Relaxed structures: La3YSc2O9

In La3YSc2O9, one O atom in 27 (site 3 of 9) was replaced by N or F. All runs used one cell of 45 atoms, in which the atoms and the lattice relaxed.

La3YSc2O9 (Cm), relaxed in r2SCAN:
{"group": "Cm", "cell": {"a": 13.111, "b": 3.88, "c": 9.587, "beta": 112.52}, "sites": [["La", "2a", 0.1792, 0, 0.1214], ["La", "2a", 0.3236, 0.5, 0.4758], ["La", "2a", 0.3246, 0.5, 0.888], ["O", "2a", 0.0046, 0, 0.9214], ["O", "2a", 0.0072, 0, 0.6494], ["O", "2a", 0.0177, 0, 0.3561], ["O", "2a", 0.1452, 0.5, 0.2688], ["O", "2a", 0.1522, 0.5, 0.6423], ["O", "2a", 0.1784, 0.5, 0.9709], ["O", "2a", 0.3213, 0, 0.6709], ["O", "2a", 0.3504, 0, 0.3538], ["O", "2a", 0.3669, 0, 0.0589], ["Sc", "2a", 0.1264, 0, 0.5712], ["Sc", "2a", 0.4811, 0, 0.2693], ["Y", "2a", 0.0211, 0.5, 0.7817]]}

La3YSc2O9 (Cm), relaxed in r2SCAN+D3(BJ):
{"group": "Cm", "cell": {"a": 13.058, "b": 3.875, "c": 9.489, "beta": 112.04}, "sites": [["La", "2a", 0.1791, 0, 0.123], ["La", "2a", 0.3241, 0.5, 0.8865], ["La", "2a", 0.3246, 0.5, 0.4776], ["O", "2a", 0.005, 0, 0.9234], ["O", "2a", 0.0088, 0, 0.6502], ["O", "2a", 0.0149, 0, 0.3533], ["O", "2a", 0.1459, 0.5, 0.2723], ["O", "2a", 0.1531, 0.5, 0.6385], ["O", "2a", 0.1783, 0.5, 0.9717], ["O", "2a", 0.3228, 0, 0.673], ["O", "2a", 0.3501, 0, 0.3547], ["O", "2a", 0.3655, 0, 0.0576], ["Sc", "2a", 0.1264, 0, 0.5676], ["Sc", "2a", 0.4797, 0, 0.2679], ["Y", "2a", 0.0218, 0.5, 0.7826]]}

N substituting for O (site 3 of 9) in La3YSc2O9 (Cm), 1 in 27, spin-polarized, relaxed in r2SCAN:
45
Lattice="6.5111 5.8275 -0.6699 -6.5111 5.8275 0.6699 -2.7669 0 9.2029" pbc="T T T"
O -1.945 1.972 0.745
O -1.882 5.827 0.723
O -1.945 9.682 0.745
La 2.006 3.872 0.873
La 2.006 7.783 0.873
La -4.482 5.827 1.581
O 1.158 1.94 2.273
O 1.169 5.827 2.251
O 1.158 9.715 2.273
Sc -0.988 1.944 2.504
Sc -0.967 5.827 2.5
Sc -0.988 9.711 2.504
O -0.722 3.887 3.247
O -0.722 7.768 3.247
O -2.923 5.827 3.448
O -2.919 1.949 3.464
O -2.919 9.706 3.464
O -7.269 5.827 3.938
La 2.905 5.827 3.942
La -3.63 3.882 4.622
La -3.63 7.773 4.622
Sc 0.081 3.891 5.088
Sc 0.081 7.764 5.088
O 0.191 1.948 5.711
O 2.324 3.853 5.705
O 0.234 5.827 5.711
O 2.324 7.802 5.705
O 0.191 9.707 5.711
Sc -6.452 5.827 5.773
O -1.703 3.909 5.952
O -1.703 7.746 5.952
O -4.2 5.827 6.417
O -8.215 5.827 6.66
Y -1.894 1.976 7.14
Y -1.894 9.679 7.14
Y -1.888 5.827 7.161
La 1.776 5.827 7.783
La -4.747 3.891 8.41
La -4.747 7.764 8.41
O -2.486 3.896 8.462
O -2.486 7.758 8.462
O -0.342 5.827 8.68
N -9.076 5.827 9.217
O -6.889 3.912 9.351
O -6.889 7.743 9.351

N substituting for O (site 3 of 9) in La3YSc2O9 (Cm), 1 in 27, spin-polarized, relaxed in PBEsol:
45
Lattice="6.4585 5.7928 -0.6021 -6.4585 5.7928 0.6021 -2.6642 0 9.0523" pbc="T T T"
O -1.96 1.961 0.694
O -1.889 5.793 0.668
O -1.96 9.624 0.694
La 2 3.849 0.895
La 2 7.737 0.895
La -4.455 5.793 1.53
O 1.171 1.934 2.308
O 1.182 5.793 2.281
O 1.171 9.652 2.308
Sc -0.983 1.929 2.432
Sc -0.964 5.793 2.428
Sc -0.983 9.656 2.432
O -0.756 3.864 3.173
O -0.756 7.722 3.173
O -2.885 1.934 3.385
O -2.894 5.793 3.36
O -2.885 9.652 3.385
O -7.241 5.793 3.8
La 2.949 5.793 3.928
La -3.525 3.86 4.534
La -3.525 7.726 4.534
Sc 0.139 3.865 4.972
Sc 0.139 7.721 4.972
O 0.266 1.935 5.616
Sc -6.341 5.793 5.591
O 0.309 5.793 5.604
O 0.266 9.651 5.616
O 2.389 3.834 5.676
O 2.389 7.752 5.676
O -1.613 3.883 5.862
O -1.613 7.702 5.862
O -4.076 5.793 6.303
O -8.077 5.793 6.503
Y -1.8 1.96 7.044
Y -1.8 9.626 7.044
Y -1.796 5.793 7.057
La 1.837 5.793 7.663
La -4.639 3.866 8.231
La -4.639 7.719 8.231
O -2.385 3.877 8.352
O -2.385 7.709 8.352
O -0.255 5.793 8.569
N -8.926 5.793 9.06
O -6.758 3.886 9.182
O -6.758 7.7 9.182

N substituting for O (site 3 of 9) in La3YSc2O9 (Cm), 1 in 27, spin-polarized, relaxed in r2SCAN+D3(BJ):
45
Lattice="6.4911 5.8226 -0.6215 -6.4911 5.8226 0.6215 -2.7007 0 9.0982" pbc="T T T"
O -1.96 1.969 0.714
O -1.892 5.823 0.691
O -1.96 9.676 0.714
La 2.002 3.87 0.895
La 2.002 7.776 0.895
La -4.467 5.823 1.552
O 1.17 1.939 2.299
O 1.179 5.823 2.273
O 1.17 9.706 2.299
Sc -0.986 1.939 2.458
Sc -0.966 5.823 2.455
Sc -0.986 9.706 2.458
O -0.739 3.882 3.182
O -0.739 7.763 3.182
O -2.898 1.944 3.425
O -2.901 5.823 3.404
O -2.898 9.701 3.425
O -7.261 5.823 3.828
La 2.927 5.823 3.947
La -3.577 3.88 4.571
La -3.577 7.766 4.571
Sc 0.121 3.885 4.998
Sc 0.121 7.76 4.998
O 0.252 1.945 5.615
Sc -6.393 5.823 5.637
O 0.308 5.823 5.597
O 0.252 9.7 5.615
O 2.377 3.849 5.699
O 2.377 7.796 5.699
O -1.636 3.908 5.891
O -1.636 7.737 5.891
O -4.126 5.823 6.349
O -8.134 5.823 6.55
Y -1.835 1.974 7.071
Y -1.835 5.823 7.093
Y -1.835 9.671 7.071
La 1.821 5.823 7.7
La -4.685 3.885 8.285
La -4.685 7.76 8.285
O -2.424 3.893 8.391
O -2.424 7.752 8.391
O -0.287 5.823 8.598
N -8.994 5.823 9.108
O -6.815 3.908 9.227
O -6.815 7.737 9.227

N substituting for O (site 3 of 9) in La3YSc2O9 (Cm), 1 in 27, spin-polarized, relaxed in HSE06:
45
Lattice="6.5101 5.789 -0.7293 -6.5101 5.789 0.7293 -2.8414 0 9.2898" pbc="T T T"
O -1.87 5.789 0.747
O -1.931 1.958 0.771
La 2.001 3.845 0.842
La 2.001 7.733 0.842
O -1.931 9.62 0.771
La -4.484 5.789 1.611
O 1.132 1.927 2.234
O 1.143 5.789 2.216
O 1.132 9.651 2.234
Sc -0.985 1.933 2.542
Sc -0.964 5.789 2.535
Sc -0.985 9.645 2.542
O -0.701 3.863 3.311
O -0.701 7.715 3.311
O -2.935 1.936 3.489
O -2.938 5.789 3.476
O -2.935 9.642 3.489
La 2.864 5.789 3.92
O -7.243 5.789 4.059
La -3.669 3.854 4.66
La -3.669 7.724 4.66
Sc 0.035 3.867 5.174
Sc 0.035 7.711 5.174
O 2.258 3.817 5.655
O 2.258 7.761 5.655
O 0.117 1.937 5.828
O 0.171 5.789 5.832
O 0.117 9.641 5.828
Sc -6.498 5.789 5.919
O -1.773 3.887 6
O -1.773 7.691 6
O -4.27 5.789 6.456
O -8.286 5.789 6.763
Y -1.967 1.966 7.196
Y -1.962 5.789 7.222
Y -1.967 9.612 7.196
La 1.7 5.789 7.865
N 3.871 5.789 7.852
La -4.818 3.867 8.537
O -2.563 3.869 8.516
La -4.818 7.711 8.537
O -2.563 7.709 8.516
O -0.42 5.789 8.751
O -6.961 3.888 9.475
O -6.961 7.69 9.475

F substituting for O (site 3 of 9) in La3YSc2O9 (Cm), 1 in 27, spin-polarized, relaxed in r2SCAN:
45
Lattice="6.5065 5.84 -0.6491 -6.5065 5.84 0.6491 -2.7396 0 9.1718" pbc="T T T"
O -1.874 1.921 0.707
O -1.877 5.84 0.738
O -1.874 9.759 0.707
La 1.972 3.881 0.885
La 1.972 7.799 0.885
La -4.339 5.84 1.57
O 1.126 1.815 2.255
O 1.239 5.84 2.276
O 1.126 9.865 2.255
Sc -0.988 1.951 2.506
Sc -0.921 5.84 2.508
Sc -0.988 9.73 2.506
O -0.599 3.887 3.176
O -0.599 7.793 3.176
O -2.938 2.034 3.425
O -2.938 9.646 3.425
O -2.863 5.84 3.478
La 3.059 5.84 3.873
O -7.451 5.84 4.022
La -3.721 3.909 4.639
La -3.721 7.771 4.639
Sc 0.102 3.923 5.081
Sc 0.102 7.757 5.081
O 0.215 1.963 5.656
O 2.395 3.9 5.727
O 0.195 5.84 5.697
O 2.395 7.78 5.727
O 0.215 9.717 5.656
Sc -6.465 5.84 5.784
O -1.735 3.924 5.856
O -1.735 7.756 5.856
O -4.209 5.84 6.416
O -8.177 5.84 6.772
Y -1.841 2.075 7.079
Y -1.869 5.84 7.128
Y -1.841 9.606 7.079
La 1.685 5.84 7.693
La -4.737 3.857 8.37
O -2.459 3.898 8.405
La -4.737 7.823 8.37
O -2.459 7.782 8.405
O -0.369 5.84 8.728
F -8.982 5.84 9.203
O -6.88 3.934 9.323
O -6.88 7.746 9.323

F substituting for O (site 3 of 9) in La3YSc2O9 (Cm), 1 in 27, spin-polarized, relaxed in PBEsol:
45
Lattice="6.4575 5.7989 -0.5983 -6.4575 5.7989 0.5983 -2.6598 0 9.0475" pbc="T T T"
O -1.881 1.905 0.666
O -1.886 5.799 0.696
O -1.881 9.693 0.666
La 1.963 3.853 0.909
La 1.963 7.745 0.909
La -4.303 5.799 1.531
O 1.137 1.803 2.251
O 1.261 5.799 2.295
O 1.137 9.795 2.251
Sc -0.921 5.799 2.446
Sc -0.98 1.936 2.451
Sc -0.98 9.662 2.451
O -0.592 3.864 3.1
O -0.592 7.734 3.1
O -2.903 2.028 3.368
O -2.826 5.799 3.422
O -2.903 9.569 3.368
O -7.414 5.799 3.914
La 3.088 5.799 3.857
La -3.67 3.886 4.582
La -3.67 7.712 4.582
Sc 0.139 3.902 4.979
Sc 0.139 7.696 4.979
O 0.276 1.958 5.568
Sc -6.374 5.799 5.647
O 0.276 9.64 5.568
O 2.426 3.874 5.707
O 0.241 5.799 5.653
O 2.426 7.724 5.707
O -1.67 3.899 5.775
O -1.67 7.699 5.775
O -4.118 5.799 6.365
O -8.065 5.799 6.648
Y -1.774 2.065 6.993
Y -1.808 5.799 7.046
Y -1.774 9.532 6.993
La 1.731 5.799 7.601
La -4.647 3.841 8.224
La -4.647 7.757 8.224
O -2.38 3.87 8.313
O -2.38 7.727 8.313
O -0.305 5.799 8.62
F -8.86 5.799 9.071
O -6.768 3.893 9.176
O -6.768 7.705 9.176

F substituting for O (site 3 of 9) in La3YSc2O9 (Cm), 1 in 27, spin-polarized, relaxed in r2SCAN+D3(BJ):
45
Lattice="6.4844 5.8322 -0.6162 -6.4844 5.8322 0.6162 -2.692 0 9.0913" pbc="T T T"
O -1.874 1.915 0.684
O -1.876 5.832 0.713
O -1.874 9.749 0.684
La 1.961 3.876 0.905
La 1.961 7.788 0.905
La -4.321 5.832 1.548
O 1.131 1.803 2.263
O 1.249 5.832 2.294
O 1.131 9.861 2.263
Sc -0.986 1.945 2.476
Sc -0.919 5.832 2.476
Sc -0.986 9.72 2.476
O -0.592 3.88 3.118
O -0.592 7.785 3.118
O -2.919 2.035 3.395
O -2.836 5.832 3.449
O -2.919 9.63 3.395
La 3.069 5.832 3.875
O -7.438 5.832 3.952
La -3.692 3.906 4.603
La -3.692 7.759 4.603
Sc 0.129 3.919 5.015
Sc 0.129 7.745 5.015
O 0.257 1.962 5.585
O 0.229 5.832 5.629
O 0.257 9.702 5.585
O 2.421 3.9 5.712
Sc -6.415 5.832 5.691
O 2.421 7.765 5.712
O -1.694 3.919 5.801
O -1.694 7.745 5.801
O -4.162 5.832 6.365
O -8.109 5.832 6.698
Y -1.801 2.073 7.024
Y -1.801 9.591 7.024
Y -1.827 5.832 7.07
La 1.714 5.832 7.628
La -4.688 3.851 8.279
O -2.414 3.894 8.343
La -4.688 7.813 8.279
O -2.414 7.77 8.343
O -0.334 5.832 8.667
F -8.917 5.832 9.118
O -6.823 3.925 9.229
O -6.823 7.74 9.229

F substituting for O (site 3 of 9) in La3YSc2O9 (Cm), 1 in 27, spin-polarized, relaxed in HSE06:
45
Lattice="6.5017 5.8137 -0.6916 -6.5017 5.8137 0.6916 -2.7927 0 9.2207" pbc="T T T"
O -1.872 1.919 0.725
O -1.872 9.709 0.725
La 1.983 3.864 0.848
O -1.872 5.814 0.76
La 1.983 7.764 0.848
La -4.335 5.814 1.591
O 1.112 1.816 2.233
O 1.217 5.814 2.245
O 1.112 9.812 2.233
Sc -0.983 1.945 2.524
Sc -0.912 5.814 2.531
Sc -0.983 9.682 2.524
O -0.602 3.867 3.228
O -0.602 7.761 3.228
O -2.944 2.017 3.439
O -2.944 9.61 3.439
O -2.881 5.814 3.491
La 3.033 5.814 3.84
O -7.427 5.814 4.097
La -3.734 3.89 4.652
La -3.734 7.738 4.652
Sc 0.069 3.902 5.141
Sc 0.069 7.725 5.141
O 0.154 1.95 5.735
O 2.341 3.866 5.7
O 0.152 5.814 5.732
O 2.341 7.762 5.7
O 0.154 9.678 5.735
O -1.782 3.91 5.89
Sc -6.499 5.814 5.881
O -1.782 7.717 5.89
O -4.262 5.814 6.417
O -8.235 5.814 6.839
Y -1.894 2.069 7.113
Y -1.894 9.558 7.113
Y -1.914 5.814 7.163
La 1.63 5.814 7.724
La -4.787 3.836 8.442
O -2.516 3.88 8.437
O -2.516 7.748 8.437
La -4.787 7.791 8.442
O -0.421 5.814 8.77
F -9.036 5.814 9.284
O -6.929 3.921 9.394
O -6.929 7.706 9.394
